Relaxed structures: Ag4CuNiSn2

A uniaxial stress strained Ag4CuNiSn2 along [100]. Positive strain is tensile. Indices refer to the conventional cell of the ordered crystal (Pm). The atoms and the rest of the lattice relaxed, so that the only stress is the imposed one.

Ag4CuNiSn2 (Pm), relaxed in r2SCAN (VASP):
{"group": "Pm", "cell": {"a": 5.235, "b": 4.525, "c": 5.783, "beta": 93.77}, "sites": [["Ag", "1a", 0.1491, 0, 0.2228], ["Ag", "1a", 0.6895, 0, 0.5071], ["Ag", "1b", 0.8202, 0.5, 0.2526], ["Ag", "1b", 0.8732, 0.5, 0.772], ["Cu", "1b", 0.3272, 0.5, 0.0068], ["Ni", "1a", 0.198, 0, 0.7326], ["Sn", "1a", 0.6224, 0, 0.985], ["Sn", "1b", 0.3205, 0.5, 0.5211]]}

Ag4CuNiSn2 (Pm), relaxed in PBEsol (VASP):
{"group": "Pm", "cell": {"a": 5.043, "b": 4.537, "c": 5.773, "beta": 92.22}, "sites": [["Ag", "1a", 0.1605, 0, 0.2346], ["Ag", "1a", 0.685, 0, 0.5012], ["Ag", "1b", 0.8256, 0.5, 0.2469], ["Ag", "1b", 0.8593, 0.5, 0.7645], ["Cu", "1b", 0.3239, 0.5, 0.0033], ["Ni", "1a", 0.1863, 0, 0.7449], ["Sn", "1a", 0.6376, 0, 0.9828], ["Sn", "1b", 0.3218, 0.5, 0.5219]]}

Ag4CuNiSn2 (Pm), relaxed in BLYP (SIESTA) (doubtful: it relaxed to a cell whose proportions differ from the given one's by over 8%):
{"group": "Pm", "cell": {"a": 5.746, "b": 4.595, "c": 5.908, "beta": 95.36}, "sites": [["Ag", "1a", 0.1094, 0, 0.1899], ["Ag", "1a", 0.7286, 0, 0.5311], ["Ag", "1b", 0.7998, 0.5, 0.2575], ["Ag", "1b", 0.9094, 0.5, 0.7847], ["Cu", "1b", 0.3207, 0.5, 0.0274], ["Ni", "1a", 0.2115, 0, 0.7098], ["Sn", "1a", 0.5903, 0, 0.9888], ["Sn", "1b", 0.3303, 0.5, 0.5108]]}

Ag4CuNiSn2 (Pm), -1% uniaxial strain along [100], relaxed in r2SCAN (VASP):
{"group": "Pm", "cell": {"a": 5.185, "b": 4.54, "c": 5.805, "beta": 93.42}, "sites": [["Ag", "1a", 0.1519, 0, 0.2251], ["Ag", "1a", 0.6883, 0, 0.5058], ["Ag", "1b", 0.8207, 0.5, 0.2517], ["Ag", "1b", 0.8695, 0.5, 0.7714], ["Cu", "1b", 0.3284, 0.5, 0.0052], ["Ni", "1a", 0.1962, 0, 0.7347], ["Sn", "1a", 0.6259, 0, 0.9841], ["Sn", "1b", 0.3191, 0.5, 0.5219]]}

Ag4CuNiSn2 (Pm), -1% uniaxial strain along [100], relaxed in PBEsol (VASP):
{"group": "Pm", "cell": {"a": 4.994, "b": 4.551, "c": 5.799, "beta": 91.76}, "sites": [["Ag", "1a", 0.1632, 0, 0.2364], ["Ag", "1a", 0.6842, 0, 0.5007], ["Ag", "1b", 0.826, 0.5, 0.2459], ["Ag", "1b", 0.8556, 0.5, 0.7638], ["Cu", "1b", 0.3243, 0.5, 0.0011], ["Ni", "1a", 0.1841, 0, 0.7481], ["Sn", "1a", 0.6419, 0, 0.9821], ["Sn", "1b", 0.3208, 0.5, 0.5218]]}

Ag4CuNiSn2 (Pm), -1% uniaxial strain along [100], relaxed in BLYP (SIESTA) (doubtful: it relaxed to a cell whose proportions differ from the given one's by over 8%):
{"group": "Pm", "cell": {"a": 5.694, "b": 4.606, "c": 5.924, "beta": 95.04}, "sites": [["Ag", "1a", 0.1127, 0, 0.1936], ["Ag", "1a", 0.7258, 0, 0.5292], ["Ag", "1b", 0.8018, 0.5, 0.2564], ["Ag", "1b", 0.9059, 0.5, 0.7826], ["Cu", "1b", 0.3193, 0.5, 0.0263], ["Ni", "1a", 0.2112, 0, 0.7115], ["Sn", "1a", 0.5925, 0, 0.9889], ["Sn", "1b", 0.3307, 0.5, 0.5116]]}

Ag4CuNiSn2 (Pm), -0.5% uniaxial strain along [100], relaxed in r2SCAN (VASP):
{"group": "Pm", "cell": {"a": 5.212, "b": 4.532, "c": 5.793, "beta": 93.6}, "sites": [["Ag", "1a", 0.1506, 0, 0.224], ["Ag", "1a", 0.6891, 0, 0.5064], ["Ag", "1b", 0.8205, 0.5, 0.2521], ["Ag", "1b", 0.8714, 0.5, 0.7715], ["Cu", "1b", 0.3272, 0.5, 0.0062], ["Ni", "1a", 0.1971, 0, 0.7337], ["Sn", "1a", 0.624, 0, 0.9845], ["Sn", "1b", 0.32, 0.5, 0.5216]]}

Ag4CuNiSn2 (Pm), -0.5% uniaxial strain along [100], relaxed in PBEsol (VASP):
{"group": "Pm", "cell": {"a": 5.019, "b": 4.544, "c": 5.785, "beta": 92.0}, "sites": [["Ag", "1a", 0.1617, 0, 0.2355], ["Ag", "1a", 0.6846, 0, 0.5009], ["Ag", "1b", 0.8258, 0.5, 0.2465], ["Ag", "1b", 0.8575, 0.5, 0.7642], ["Cu", "1b", 0.3241, 0.5, 0.0023], ["Ni", "1a", 0.1852, 0, 0.7464], ["Sn", "1a", 0.6397, 0, 0.9824], ["Sn", "1b", 0.3213, 0.5, 0.5219]]}

Ag4CuNiSn2 (Pm), -0.5% uniaxial strain along [100], relaxed in BLYP (SIESTA) (doubtful: it relaxed to a cell whose proportions differ from the given one's by over 8%):
{"group": "Pm", "cell": {"a": 5.723, "b": 4.599, "c": 5.914, "beta": 95.24}, "sites": [["Ag", "1a", 0.111, 0, 0.1914], ["Ag", "1a", 0.7269, 0, 0.5304], ["Ag", "1b", 0.8009, 0.5, 0.2574], ["Ag", "1b", 0.908, 0.5, 0.7841], ["Cu", "1b", 0.3206, 0.5, 0.0265], ["Ni", "1a", 0.2112, 0, 0.7107], ["Sn", "1a", 0.5914, 0, 0.9889], ["Sn", "1b", 0.3301, 0.5, 0.5106]]}

Ag4CuNiSn2 (Pm), +0.5% uniaxial strain along [100], relaxed in r2SCAN (VASP):
{"group": "Pm", "cell": {"a": 5.264, "b": 4.516, "c": 5.772, "beta": 94.0}, "sites": [["Ag", "1a", 0.147, 0, 0.2208], ["Ag", "1a", 0.6902, 0, 0.5082], ["Ag", "1b", 0.8194, 0.5, 0.2534], ["Ag", "1b", 0.8759, 0.5, 0.7727], ["Cu", "1b", 0.3272, 0.5, 0.0078], ["Ni", "1a", 0.1992, 0, 0.7311], ["Sn", "1a", 0.6204, 0, 0.9856], ["Sn", "1b", 0.3209, 0.5, 0.5203]]}

Ag4CuNiSn2 (Pm), +0.5% uniaxial strain along [100], relaxed in PBEsol (VASP):
{"group": "Pm", "cell": {"a": 5.069, "b": 4.528, "c": 5.76, "beta": 92.47}, "sites": [["Ag", "1a", 0.159, 0, 0.2336], ["Ag", "1a", 0.6854, 0, 0.5015], ["Ag", "1b", 0.8254, 0.5, 0.2474], ["Ag", "1b", 0.8614, 0.5, 0.7649], ["Cu", "1b", 0.3239, 0.5, 0.0044], ["Ni", "1a", 0.1872, 0, 0.7433], ["Sn", "1a", 0.6353, 0, 0.983], ["Sn", "1b", 0.3224, 0.5, 0.5219]]}

Ag4CuNiSn2 (Pm), +0.5% uniaxial strain along [100], relaxed in BLYP (SIESTA) (doubtful: it relaxed to a cell whose proportions differ from the given one's by over 8%):
{"group": "Pm", "cell": {"a": 5.782, "b": 4.585, "c": 5.896, "beta": 95.71}, "sites": [["Ag", "1a", 0.108, 0, 0.1875], ["Ag", "1a", 0.7291, 0, 0.5324], ["Ag", "1b", 0.7998, 0.5, 0.2586], ["Ag", "1b", 0.9114, 0.5, 0.7862], ["Cu", "1b", 0.3221, 0.5, 0.0273], ["Ni", "1a", 0.2108, 0, 0.7091], ["Sn", "1a", 0.5892, 0, 0.989], ["Sn", "1b", 0.3295, 0.5, 0.51]]}

Ag4CuNiSn2 (Pm), +1% uniaxial strain along [100], relaxed in r2SCAN (VASP):
{"group": "Pm", "cell": {"a": 5.291, "b": 4.508, "c": 5.762, "beta": 94.21}, "sites": [["Ag", "1a", 0.1445, 0, 0.2187], ["Ag", "1a", 0.6909, 0, 0.5094], ["Ag", "1b", 0.8185, 0.5, 0.2542], ["Ag", "1b", 0.8784, 0.5, 0.7736], ["Cu", "1b", 0.3275, 0.5, 0.0089], ["Ni", "1a", 0.2004, 0, 0.7295], ["Sn", "1a", 0.6185, 0, 0.9862], ["Sn", "1b", 0.3213, 0.5, 0.5195]]}

Ag4CuNiSn2 (Pm), +1% uniaxial strain along [100], relaxed in PBEsol (VASP):
{"group": "Pm", "cell": {"a": 5.095, "b": 4.519, "c": 5.749, "beta": 92.71}, "sites": [["Ag", "1a", 0.1576, 0, 0.2325], ["Ag", "1a", 0.6857, 0, 0.5018], ["Ag", "1b", 0.8252, 0.5, 0.2479], ["Ag", "1b", 0.8635, 0.5, 0.7652], ["Cu", "1b", 0.3237, 0.5, 0.0056], ["Ni", "1a", 0.188, 0, 0.7418], ["Sn", "1a", 0.6332, 0, 0.9833], ["Sn", "1b", 0.3231, 0.5, 0.5219]]}

Ag4CuNiSn2 (Pm), +1% uniaxial strain along [100], relaxed in BLYP (SIESTA) (doubtful: it relaxed to a cell whose proportions differ from the given one's by over 8%):
{"group": "Pm", "cell": {"a": 5.811, "b": 4.58, "c": 5.885, "beta": 95.96}, "sites": [["Ag", "1a", 0.1057, 0, 0.185], ["Ag", "1a", 0.7296, 0, 0.5341], ["Ag", "1b", 0.7997, 0.5, 0.2594], ["Ag", "1b", 0.9137, 0.5, 0.7867], ["Cu", "1b", 0.323, 0.5, 0.0281], ["Ni", "1a", 0.2111, 0, 0.7073], ["Sn", "1a", 0.5876, 0, 0.9898], ["Sn", "1b", 0.3296, 0.5, 0.5096]]}

Ag4CuNiSn2 (Pm), +1% uniaxial strain along [100], other dimensions held, relaxed in r2SCAN (VASP):
{"group": "Pm", "cell": {"a": 5.29, "b": 4.524, "c": 5.783, "beta": 93.83}, "sites": [["Ag", "1a", 0.1444, 0, 0.2194], ["Ag", "1a", 0.6922, 0, 0.5101], ["Ag", "1b", 0.8179, 0.5, 0.2536], ["Ag", "1b", 0.8775, 0.5, 0.7734], ["Cu", "1b", 0.3267, 0.5, 0.0075], ["Ni", "1a", 0.2018, 0, 0.7302], ["Sn", "1a", 0.6188, 0, 0.9866], ["Sn", "1b", 0.3208, 0.5, 0.5191]]}

Ag4CuNiSn2 (Pm), +1% uniaxial strain along [100], other dimensions held, relaxed in PBEsol (VASP):
{"group": "Pm", "cell": {"a": 5.095, "b": 4.536, "c": 5.773, "beta": 92.25}, "sites": [["Ag", "1a", 0.1579, 0, 0.2335], ["Ag", "1a", 0.6861, 0, 0.5022], ["Ag", "1b", 0.8254, 0.5, 0.2473], ["Ag", "1b", 0.8622, 0.5, 0.7649], ["Cu", "1b", 0.323, 0.5, 0.0042], ["Ni", "1a", 0.1887, 0, 0.743], ["Sn", "1a", 0.6341, 0, 0.9834], ["Sn", "1b", 0.3226, 0.5, 0.5215]]}

Ag4CuNiSn2 (Pm), +1% uniaxial strain along [100], other dimensions held, relaxed in BLYP (SIESTA) (doubtful: it relaxed to a cell whose proportions differ from the given one's by over 8%):
{"group": "Pm", "cell": {"a": 5.81, "b": 4.592, "c": 5.906, "beta": 95.55}, "sites": [["Ag", "1a", 0.1056, 0, 0.1867], ["Ag", "1a", 0.7322, 0, 0.5339], ["Ag", "1b", 0.7974, 0.5, 0.2573], ["Ag", "1b", 0.9141, 0.5, 0.7856], ["Cu", "1b", 0.3213, 0.5, 0.0293], ["Ni", "1a", 0.2123, 0, 0.7084], ["Sn", "1a", 0.5875, 0, 0.9891], ["Sn", "1b", 0.3296, 0.5, 0.5096]]}
